Crystal record: ZrTiCl5F (I4mm)

ZrTiCl5F was modelled from ZrTiF6 (Fm-3m) by replacing 83.3% of the F by Cl in an ordered pattern.

Structure relaxed by r2SCAN in our DFT code. Relaxed separately: PBEsol (our DFT code) and the machine-learned potential SevenNet-l3i5.

Computing times, on virtual CPUs of a shared AMD EPYC server
Method | k-points | One run
r2SCAN (our DFT code) | 8×8×8 | 3.3 min on 2 CPUs
PBEsol (our DFT code) | 8×8×8 | 1.8 min on 1 CPU
r2SCAN (our DFT code, second run) | 8×8×8 | 2.4 min on 1 CPU
SevenNet-l3i5 | n/a | under 1 s on 1 CPU
PBEsol+DMFT (w2dynamics) | 6×6×6 | not given
One run is the wall time to compute the 8-atom cell from scratch, at fixed geometry with those k-points, plus any analysis of its bands, orbitals and charges, which differs between methods. DMFT's k-points and times are for primitive cells, which can have fewer atoms, and one run covers its bands and all the iterations of its loop.

A machine-learned potential finds that this structure, once disturbed, distorts and gains at least 34 meV per atom. r2SCAN tends to overstate a metal's moments. r2SCAN often misses the gap of magnetic compounds like this one. The density of states is a broadened average over interpolated bands, and can be 20% or more from the value at the Fermi level itself. Bulk ZrTiCl5F was computed with parallel spins. At its relaxed geometry under PBEsol, the lower of two antiparallel starts ends about 40 meV per magnetic atom lower, so the moment, gap and stability given are not the ground state's.

The crystal is tetragonal (I4mm). Its primitive cell in POSCAR format:
ZrTiCl5F
1.0
0 4.4871 4.9694
4.9694 0 4.9694
4.9694 4.4871 0
Cl F Ti Zr
5 1 1 1
Direct
0.7488 0.2512 0.2464
0.2464 0.7536 0.7488
0.2542 0.7458 0.2542
0.2464 0.2512 0.7488
0.7488 0.7536 0.2464
0.7505 0.2495 0.7505
0.523 0.477 0.523
0.982 0.018 0.982

Formation energy (eV/atom): r2SCAN gives −2.169, PBEsol gives −1.916, SevenNet-l3i5 gives −1.883
Spin moment per atom (μB): r2SCAN gives 0.25, PBEsol gives 0.23
Volume per atom (Å³): r2SCAN gives 27.70, PBEsol gives 26.58, SevenNet-l3i5 gives 28.32
Density of states within 0.4 eV of E_F (states/eV per atom): r2SCAN gives 0.33, PBEsol gives 0.49

It has no band gap in r2SCAN, and the states at the Fermi level are mainly Ti d. The hybrid HSE06 in our DFT code has no result, as its electronic state failed the program's own checks. The hybrid HSE06 in the program VASP has no result, as it failed a test of convergence. Dynamical mean-field theory (PBEsol+DMFT in w2dynamics; U = 4.6 eV and J = 0.57 eV on Ti d; a static U of 4 eV on Cl p and 12 eV on F p) describes the paramagnet at 600 K. Such results depend on U and J, and a gap is typically 0.6 eV off. The paramagnet is an insulator, whose states are 86% Ti d just below the gap and 50% just above. It has a gap of about 1.3 eV and unscreened d moments of up to 1.9 μB.

At 0 K, r2SCAN finds it unstable in this magnetic order.